Crystal record: AlGa5P2As4 (P1)

AlGa5P2As4 was modelled from Ga3PAs2 (Imm2; itself made from GaAs by substitution) by replacing 16.7% of the Ga by Al in an ordered pattern.

Method
We optimised the atoms and lattice with plane-wave PBEsol in VASP. We then ran the hybrid HSE06@PBE (GPAW) on the result. For comparison we relaxed it with the machine-learned potential PET-OMat-S.

Computing times, on virtual CPUs of a shared server
Method | k-points | One run
PBEsol (VASP) | 4×4×4 | not given
r2SCAN (GPAW) | 4×4×4 | 2.9 min on 2 CPUs
HSE06@PBE (GPAW) | 3×2×3 | 77 s on 2 CPUs
PET-OMat-S | n/a | under 1 s on 1 CPU
One run is the wall time to compute the 12-atom cell from scratch, at fixed geometry with those k-points, plus any analysis of its bands, orbitals and charges, which differs between methods.

The formation energy's elemental references include orthorhombic P.

Properties
Band gap (eV): PBEsol gives 1.00, HSE06@PBE gives 1.85
Formation energy (eV/atom): PBEsol gives −0.360, PET-OMat-S gives −0.384
Volume per atom (Å³): PBEsol gives 21.82, PET-OMat-S gives 22.74
Bulk modulus (GPa): PET-OMat-S gives 65

In PBEsol the gap is direct in this ordered cell; the conduction edge is mainly Ga s and As s. Local-orbital rev-vdW-DF2 in the program CP2K has no result, as it failed a test of convergence.

Stability
At 0 K, PET-OMat-S finds no imaginary vibration at the zone centre. Its PBEsol energy of mixing from Ga3PAs2 and Al3PAs2 in the Imm2 structure is +3 meV/atom.

Structure
The crystal is triclinic (P1). Its primitive cell in fractional coordinates:
a, b, c = 6.845, 6.845, 6.845 Å; α, β, γ = 80.39°, 120.01°, 109.49°
P 0.1252 0.8744 0.9997
P 0.6264 0.3743 0.0011
Al 0.3412 0.4969 0.676
Ga 0.8405 0.9975 0.676
Ga 0.1647 0.9973 0.3234
Ga 0.6649 0.497 0.3242
Ga 0.4944 0.0056 0.0004
Ga 0.9944 0.5057 0.9998
As 0.4583 0.8755 0.6679
As 0.9586 0.3755 0.668
As 0.2906 0.3752 0.3314
As 0.7908 0.8751 0.3323